Relaxed structures: LaScNi2Ga2

Films of LaScNi2Ga2 with (10-10) faces were cut to different thicknesses. Each has the bulk's composition, and bare surfaces. The in-plane lattice was held at the bulk's, and all atoms relaxed.

LaScNi2Ga2 (P-3m1), relaxed in r2SCAN+rVV10:
{"group": "P-3m1", "cell": {"a": 4.263, "c": 6.919}, "sites": [["Ga", "2d", "1/3", "2/3", 0.3044], ["La", "1a", 0, 0, 0], ["Ni", "2d", "1/3", "2/3", 0.6876], ["Sc", "1b", 0, 0, 0.5]]}

The (10-10) surface of LaScNi2Ga2 (P-3m1), 3.7 Å film, relaxed in r2SCAN:
6
Lattice="4.275 0 0 0 6.9661 0 0 0 15.4554" pbc="T T F"
Ga 0 2.219 6.263
Ni 0 4.66 6.886
La 2.137 0 7.728
Sc 2.137 3.483 7.728
Ni 0 2.306 8.569
Ga 0 4.747 9.192

The (10-10) surface of LaScNi2Ga2 (P-3m1), 3.7 Å film, relaxed in PBEsol:
6
Lattice="4.2527 0 0 0 6.8166 0 0 0 15.4554" pbc="T T F"
Ga 0 2.177 6.23
Ni 0 4.624 6.908
La 2.126 0 7.728
Sc 2.126 3.408 7.728
Ni 0 2.193 8.547
Ga 0 4.639 9.225

The (10-10) surface of LaScNi2Ga2 (P-3m1), 3.7 Å film, relaxed in r2SCAN+rVV10:
6
Lattice="4.2627 0 0 0 6.9188 0 0 0 15.4554" pbc="T T F"
Ga 0 2.209 6.253
Ni 0 4.644 6.895
La 2.131 0 7.728
Sc 2.131 3.459 7.728
Ni 0 2.275 8.561
Ga 0 4.71 9.202

The (10-10) surface of LaScNi2Ga2 (P-3m1), 7.4 Å film, relaxed in r2SCAN:
12
Lattice="4.275 0 0 0 6.9661 0 0 0 19.1384" pbc="T T F"
Ga 0 2.083 6.813
La 2.137 6.379 6.918
Ni 0 4.312 8.034
Sc 2.137 3.038 8.387
Ga 0 6.32 9.197
Ni 0 1.733 9.274
Ga 2.137 0.646 9.941
Ni 2.137 5.233 9.864
Sc 0 3.928 10.751
Ni 2.137 2.655 11.104
La 0 0.587 12.221
Ga 2.137 4.883 12.325

The (10-10) surface of LaScNi2Ga2 (P-3m1), 7.4 Å film, relaxed in PBEsol:
12
Lattice="4.2527 0 0 0 6.8166 0 0 0 19.1384" pbc="T T F"
La 2.126 5.669 6.63
Ga 0 1.751 6.847
Ni 0 4.029 7.992
Sc 2.126 2.577 8.565
Ga 0 6.462 8.724
Ni 2.126 5.1 9.229
Ni 0 1.717 9.91
Ga 2.126 0.354 10.414
Sc 0 4.239 10.574
Ni 2.126 2.788 11.146
Ga 2.126 5.065 12.292
La 0 1.148 12.508

The (10-10) surface of LaScNi2Ga2 (P-3m1), 7.4 Å film, relaxed in r2SCAN+rVV10:
12
Lattice="4.2627 0 0 0 6.9188 0 0 0 19.1384" pbc="T T F"
Ga 0 2.059 6.814
La 2.131 6.32 6.915
Ni 0 4.28 8.038
Sc 2.131 3.01 8.385
Ga 0 6.283 9.193
Ni 0 1.731 9.28
Ga 2.131 0.635 9.945
Ni 2.131 5.188 9.859
Sc 0 3.908 10.754
Ni 2.131 2.639 11.1
La 0 0.599 12.224
Ga 2.131 4.86 12.325

The (10-10) surface of LaScNi2Ga2 (P-3m1), 11.0 Å film, relaxed in r2SCAN+rVV10:
18
Lattice="4.2627 0 0 0 6.9188 0 0 0 22.8214" pbc="T T F"
Ga 0 2.331 6.472
Ni 0 4.662 6.727
La 2.131 0.103 7.681
Sc 2.131 3.566 7.836
Ni 0 2.111 8.91
Ga 0 4.935 9.034
Ga 2.131 2.073 10.162
Ni 2.131 4.813 10.206
La 0 0 11.411
Sc 0 3.459 11.411
Ni 2.131 2.106 12.615
Ga 2.131 4.846 12.659
Ga 0 1.984 13.788
Ni 0 4.807 13.911
Sc 2.131 3.353 14.986
La 2.131 6.816 15.141
Ni 0 2.257 16.094
Ga 0 4.588 16.349

The (10-10) surface of LaScNi2Ga2 (P-3m1), 14.7 Å film, relaxed in r2SCAN:
24
Lattice="4.275 0 0 0 6.9661 0 0 0 26.5045" pbc="T T F"
Ga 0 2.096 6.875
Ni 0 4.379 7.064
La 2.137 6.599 7.196
Sc 2.137 3.346 8.398
Ni 0 1.029 8.949
Ga 0 5.391 9.171
Ga 2.137 0.979 10.073
Ni 2.137 4.983 10.365
Sc 0 3.046 10.912
La 0 6.579 11.932
Ni 2.137 2.039 12.28
Ga 2.137 4.39 12.797
Ga 0 2.576 13.707
Ni 0 4.927 14.224
La 2.137 0.387 14.573
Sc 2.137 3.92 15.593
Ni 0 1.983 16.14
Ga 0 5.987 16.432
Ga 2.137 1.575 17.334
Ni 2.137 5.937 17.555
Sc 0 3.62 18.106
La 0 0.367 19.308
Ni 2.137 2.587 19.44
Ga 2.137 4.87 19.63

The (10-10) surface of LaScNi2Ga2 (P-3m1), 14.7 Å film, relaxed in PBEsol:
24
Lattice="4.2527 0 0 0 6.8166 0 0 0 26.5045" pbc="T T F"
Ga 0 2.123 6.811
Ni 0 4.396 7.136
La 2.126 6.486 7.171
Sc 2.126 3.273 8.429
Ni 0 1.098 8.931
Ga 0 5.372 9.235
Ga 2.126 0.866 10.067
Ni 2.126 4.94 10.418
Sc 0 2.98 10.885
La 0 6.453 12.005
Ni 2.126 1.99 12.234
Ga 2.126 4.3 12.824
Ga 0 2.517 13.68
Ni 0 4.827 14.27
La 2.126 0.364 14.499
Sc 2.126 3.837 15.619
Ni 0 1.877 16.087
Ga 0 5.951 16.437
Ga 2.126 1.445 17.269
Ni 2.126 5.719 17.574
Sc 0 3.543 18.076
La 0 0.33 19.333
Ni 2.126 2.42 19.369
Ga 2.126 4.694 19.693

The (10-10) surface of LaScNi2Ga2 (P-3m1), 14.7 Å film, relaxed in r2SCAN+rVV10:
24
Lattice="4.2627 0 0 0 6.9188 0 0 0 26.5045" pbc="T T F"
Ga 0 2.098 6.862
Ni 0 4.374 7.107
La 2.131 6.551 7.175
Sc 2.131 3.312 8.425
Ni 0 1.053 8.948
Ga 0 5.393 9.201
Ga 2.131 0.921 10.073
Ni 2.131 4.981 10.391
Sc 0 3.024 10.903
La 0 6.54 11.971
Ni 2.131 2.026 12.254
Ga 2.131 4.355 12.81
Ga 0 2.564 13.694
Ni 0 4.892 14.25
La 2.131 0.379 14.533
Sc 2.131 3.895 15.601
Ni 0 1.938 16.113
Ga 0 5.997 16.432
Ga 2.131 1.526 17.303
Ni 2.131 5.866 17.557
Sc 0 3.607 18.079
La 0 0.368 19.33
Ni 2.131 2.545 19.397
Ga 2.131 4.82 19.642
